Relaxed structures: Ti6MoCo5

In Ti6MoCo5, every Ti atom was replaced by Nb, Hf or Ta. Each began in the structure of Ti6MoCo5, and the atoms and the lattice relaxed within its symmetry.

Ti6MoCo5 (Immm), spin-polarized, relaxed in r2SCAN (VASP):
{"group": "Immm", "cell": {"a": 4.266, "b": 6.019, "c": 12.795}, "sites": [["Co", "2c", 0, 0, 0.5], ["Co", "4i", 0, 0, 0.1686], ["Co", "4j", 0, 0.5, 0.1683], ["Mo", "2b", 0, 0.5, 0.5], ["Ti", "4g", 0, 0.2535, 0], ["Ti", "8l", 0, 0.2485, 0.332]]}

Nb6MoCo5 (Immm), spin-polarized, relaxed in PBEsol (VASP):
{"group": "Immm", "cell": {"a": 4.348, "b": 6.125, "c": 12.995}, "sites": [["Co", "2c", 0, 0, 0.5], ["Co", "4i", 0, 0, 0.1676], ["Co", "4j", 0, 0.5, 0.1666], ["Mo", "2b", 0, 0.5, 0.5], ["Nb", "4g", 0, 0.254, 0], ["Nb", "8l", 0, 0.2483, 0.3319]]}

Hf6MoCo5 (Immm), spin-polarized, relaxed in PBEsol (VASP):
{"group": "Immm", "cell": {"a": 4.428, "b": 6.293, "c": 13.272}, "sites": [["Co", "2c", 0, 0, 0.5], ["Co", "4i", 0, 0, 0.1667], ["Co", "4j", 0, 0.5, 0.1701], ["Hf", "4g", 0, 0.255, 0], ["Hf", "8l", 0, 0.2474, 0.3314], ["Mo", "2b", 0, 0.5, 0.5]]}

Ta6MoCo5 (Immm), spin-polarized, not the ground state, relaxed in PBEsol (VASP):
{"group": "Immm", "cell": {"a": 4.343, "b": 6.133, "c": 12.989}, "sites": [["Co", "2c", 0, 0, 0.5], ["Co", "4i", 0, 0, 0.1679], ["Co", "4j", 0, 0.5, 0.1667], ["Mo", "2b", 0, 0.5, 0.5], ["Ta", "4g", 0, 0.2544, 0], ["Ta", "8l", 0, 0.2481, 0.3318]]}

Hf6MoCo5 (Immm), held on the lattice of Ti6MoCo5, relaxed in r2SCAN (VASP):
{"group": "Immm", "cell": {"a": 4.266, "b": 6.02, "c": 12.793}, "sites": [["Co", "2c", 0, 0, 0.5], ["Co", "4i", 0, 0, 0.1663], ["Co", "4j", 0, 0.5, 0.1698], ["Hf", "4g", 0, 0.2568, 0], ["Hf", "8l", 0, 0.2465, 0.3312], ["Mo", "2b", 0, 0.5, 0.5]]}

Hf6MoCo5 (Immm), held on the lattice of Ti6MoCo5, relaxed in PBEsol (VASP):
{"group": "Immm", "cell": {"a": 4.186, "b": 5.959, "c": 12.535}, "sites": [["Co", "2c", 0, 0, 0.5], ["Co", "4i", 0, 0, 0.1661], ["Co", "4j", 0, 0.5, 0.169], ["Hf", "4g", 0, 0.257, 0], ["Hf", "8l", 0, 0.2463, 0.3308], ["Mo", "2b", 0, 0.5, 0.5]]}
